Relaxed structures: In2Ga2BAs5

In In2Ga2BAs5, every As atom was replaced by N or Sb. Each began in the structure of In2Ga2BAs5, and the atoms and the lattice relaxed within its symmetry.

In2Ga2BN5 (R3m), unstable to distortion according to a learned potential, relaxed in r2SCAN (VASP):
{"group": "R3m", "cell": {"a": 3.23, "c": 39.871}, "sites": [["B", "3a", 0, 0, 0.196], ["Ga", "3a", 0, 0, 0.0006], ["Ga", "3a", 0, 0, 0.3991], ["In", "3a", 0, 0, 0.5961], ["In", "3a", 0, 0, 0.803], ["N", "3a", 0, 0, 0.1593], ["N", "3a", 0, 0, 0.351], ["N", "3a", 0, 0, 0.5423], ["N", "3a", 0, 0, 0.7494], ["N", "3a", 0, 0, 0.9532]]}

In2Ga2BN5 (R3m), unstable to distortion according to a learned potential, relaxed in PBEsol (VASP):
{"group": "R3m", "cell": {"a": 3.215, "c": 39.831}, "sites": [["B", "3a", 0, 0, 0.1963], ["Ga", "3a", 0, 0, 0.0006], ["Ga", "3a", 0, 0, 0.3991], ["In", "3a", 0, 0, 0.596], ["In", "3a", 0, 0, 0.8028], ["N", "3a", 0, 0, 0.1594], ["N", "3a", 0, 0, 0.351], ["N", "3a", 0, 0, 0.5422], ["N", "3a", 0, 0, 0.7493], ["N", "3a", 0, 0, 0.9533]]}

In2Ga2BSb5 (R3m), relaxed in PBEsol (VASP):
{"group": "R3m", "cell": {"a": 4.31, "c": 53.624}, "sites": [["B", "3a", 0, 0, 0.199], ["Ga", "3a", 0, 0, 0.0005], ["Ga", "3a", 0, 0, 0.3997], ["In", "3a", 0, 0, 0.5966], ["In", "3a", 0, 0, 0.8019], ["Sb", "3a", 0, 0, 0.1566], ["Sb", "3a", 0, 0, 0.3504], ["Sb", "3a", 0, 0, 0.5442], ["Sb", "3a", 0, 0, 0.7497], ["Sb", "3a", 0, 0, 0.9514]]}
